Relaxed structures: TaSiC2

In TaSiC2, every Si atom was replaced by V or Ge. Each began in the structure of TaSiC2, and the atoms and the lattice relaxed within its symmetry.

TaVC2 (P3m1), spin-polarized, relaxed in r2SCAN (our DFT code) (doubtful):
{"group": "P3m1", "cell": {"a": 3.38, "c": 15.15}, "sites": [["C", "1a", 0, 0, 0.3644], ["C", "1a", 0, 0, 0.879], ["C", "1b", "1/3", "2/3", 0.0172], ["C", "1b", "1/3", "2/3", 0.7313], ["C", "1c", "2/3", "1/3", 0.1788], ["C", "1c", "2/3", "1/3", 0.549], ["Ta", "1a", 0, 0, 0.5001], ["Ta", "1c", "2/3", "1/3", 0.3156], ["Ta", "1c", "2/3", "1/3", 0.6882], ["V", "1a", 0, 0, 0.0038], ["V", "1b", "1/3", "2/3", 0.1489], ["V", "1b", "1/3", "2/3", 0.87]]}

TaGeC2 (P3m1), relaxed in PBE (VASP):
{"group": "P3m1", "cell": {"a": 3.314, "c": 16.734}, "sites": [["C", "1a", 0, 0, 0.37], ["C", "1a", 0, 0, 0.8792], ["C", "1b", "1/3", "2/3", 0.0382], ["C", "1b", "1/3", "2/3", 0.7208], ["C", "1c", "2/3", "1/3", 0.198], ["C", "1c", "2/3", "1/3", 0.5466], ["Ge", "1a", 0, 0, 0], ["Ge", "1b", "1/3", "2/3", 0.1594], ["Ge", "1b", "1/3", "2/3", 0.8408], ["Ta", "1a", 0, 0, 0.4963], ["Ta", "1c", "2/3", "1/3", 0.3273], ["Ta", "1c", "2/3", "1/3", 0.6698]]}

TaGeC2 (P3m1), relaxed in r2SCAN (our DFT code):
{"group": "P3m1", "cell": {"a": 3.293, "c": 16.632}, "sites": [["C", "1a", 0, 0, 0.37], ["C", "1a", 0, 0, 0.8794], ["C", "1b", "1/3", "2/3", 0.038], ["C", "1b", "1/3", "2/3", 0.7214], ["C", "1c", "2/3", "1/3", 0.1971], ["C", "1c", "2/3", "1/3", 0.5468], ["Ge", "1a", 0, 0, 0.9999], ["Ge", "1b", "1/3", "2/3", 0.1588], ["Ge", "1b", "1/3", "2/3", 0.8411], ["Ta", "1a", 0, 0, 0.4966], ["Ta", "1c", "2/3", "1/3", 0.3268], ["Ta", "1c", "2/3", "1/3", 0.6702]]}

TaGeC2 (P3m1), held on the lattice of TaSiC2, relaxed in PBE (VASP) (doubtful):
{"group": "P3m1", "cell": {"a": 3.225, "c": 16.469}, "sites": [["C", "1a", 0, 0, 0.3696], ["C", "1a", 0, 0, 0.8804], ["C", "1b", "1/3", "2/3", 0.0379], ["C", "1b", "1/3", "2/3", 0.7238], ["C", "1c", "2/3", "1/3", 0.1955], ["C", "1c", "2/3", "1/3", 0.548], ["Ge", "1a", 0, 0, 0], ["Ge", "1b", "1/3", "2/3", 0.1579], ["Ge", "1b", "1/3", "2/3", 0.8424], ["Ta", "1a", 0, 0, 0.4955], ["Ta", "1c", "2/3", "1/3", 0.3245], ["Ta", "1c", "2/3", "1/3", 0.6709]]}

TaGeC2 (P3m1), held on the lattice of TaSiC2, relaxed in r2SCAN (our DFT code):
{"group": "P3m1", "cell": {"a": 3.211, "c": 16.385}, "sites": [["C", "1a", 0, 0, 0.3697], ["C", "1a", 0, 0, 0.8804], ["C", "1b", "1/3", "2/3", 0.0378], ["C", "1b", "1/3", "2/3", 0.724], ["C", "1c", "2/3", "1/3", 0.195], ["C", "1c", "2/3", "1/3", 0.548], ["Ge", "1a", 0, 0, 0], ["Ge", "1b", "1/3", "2/3", 0.1576], ["Ge", "1b", "1/3", "2/3", 0.8425], ["Ta", "1a", 0, 0, 0.4958], ["Ta", "1c", "2/3", "1/3", 0.3243], ["Ta", "1c", "2/3", "1/3", 0.6711]]}
